Crystal record: Ag2Cu2Cl3Br (Pmm2)

The starting structure is that of AgCl (Fm-3m), with 1/4 of the Cl replaced by Br and 1/2 of the Ag replaced by Cu in one ordered arrangement.

The geometry is from PBE (GPAW, 550 eV cutoff) under symmetry constraints. Single-point runs followed with LDA+U (VASP; U = 4 eV on Cu d). Values from the machine-learned potential MACE-MPA-0 follow a separate relaxation.

Computing times, on virtual CPUs of a shared server
Method | k-points | One run
PBE (GPAW) | 9×6×5 | 3.8 min on 2 CPUs
LDA+U (VASP) | 9×6×5 | not given
r2SCAN+D4 (VASP) | 9×6×5 | not given
MACE-MPA-0 | n/a | under 1 s on 1 CPU
One run is the wall time to compute the 8-atom cell from scratch, at fixed geometry with those k-points, plus any analysis of its bands, orbitals and charges, which differs between methods.

A machine-learned potential finds that this structure, once disturbed, distorts and gains at least 91 meV per atom. The density of states is a broadened average over interpolated bands, and can be 20% or more from the value at the Fermi level itself. The orbitals' densities at the program's own Fermi level add up to more than the PBE density of states. Two such values in three are over 10% too low, and some by half. The formation energy's elemental references include the Br2 molecule.

{"space_group": "Pmm2 (No. 25)", "abc_angstrom": [3.72, 5.618, 7.777], "angles": [90, 90, 90], "sites": [["Cl", "1b", 0, 0.5, 0.5334], ["Cl", "1c", 0.5, 0, 0.7702], ["Cl", "1c", 0.5, 0, 0.2257], ["Cu", "1a", 0, 0, 0.9829], ["Cu", "1d", 0.5, 0.5, 0.7488], ["Br", "1b", 0, 0.5, 0.9826], ["Ag", "1d", 0.5, 0.5, 0.2609], ["Ag", "1a", 0, 0, 0.4954]]}

Method | Band gap (eV) | Formation energy (eV/atom) | Volume per atom (Å³) | Density of states at E_F (states/eV per atom)
PBE | 0.00 | −0.316 | 20.32 | 0.05
LDA+U | 0.28 | n/a | n/a | n/a
MACE-MPA-0 | n/a | −0.382 | 20.47 | n/a

It has no band gap in PBE, and the states at the Fermi level are mainly Cu d. Local-orbital RPBE in the program SIESTA has no result, as its relaxation didn't settle in 14 steps.

At 0 K, MACE-MPA-0 finds it unstable, with imaginary vibration at the zone centre (down to 90i cm⁻¹).